Relaxed structures: Ag3AsS3

In Ag3AsS3, one As atom in 4 was replaced by Si or P. All runs used one cell of 28 atoms, in which the atoms and the lattice relaxed.

Si substituting for As in Ag3AsS3 (R3c), 1 in 4, spin-polarized, relaxed in PBEsol (VASP):
{"group": "R3", "cell": {"a": 10.241, "c": 18.568}, "sites": [["Ag", "9b", 0.0737, 0.3892, 0.271], ["Ag", "9b", 0.0913, 0.7079, 0.5195], ["Ag", "9b", 0.1028, 0.6721, 0.0054], ["Ag", "9b", 0.104, 0.3807, 0.7783], ["As", "3a", 0, 0, 0.0079], ["As", "3a", 0, 0, 0.5046], ["As", "3a", 0, 0, 0.754], ["S", "9b", 0.0867, 0.2216, 0.4423], ["S", "9b", 0.088, 0.864, 0.6925], ["S", "9b", 0.1016, 0.881, 0.1964], ["S", "9b", 0.1078, 0.2237, 0.9443], ["Si", "3a", 0, 0, 0.252]]}

P substituting for As in Ag3AsS3 (R3c), 1 in 4, relaxed in PBEsol (VASP):
{"group": "R3", "cell": {"a": 10.594, "c": 17.598}, "sites": [["Ag", "9b", 0.0642, 0.6903, 0.0161], ["Ag", "9b", 0.0703, 0.3696, 0.7765], ["Ag", "9b", 0.0748, 0.6961, 0.5193], ["Ag", "9b", 0.0799, 0.3608, 0.2776], ["As", "3a", 0, 0, 0.0044], ["As", "3a", 0, 0, 0.5051], ["As", "3a", 0, 0, 0.7563], ["P", "3a", 0, 0, 0.248], ["S", "9b", 0.0907, 0.8838, 0.1904], ["S", "9b", 0.0953, 0.2179, 0.9403], ["S", "9b", 0.1002, 0.2178, 0.4405], ["S", "9b", 0.1043, 0.8877, 0.6905]]}
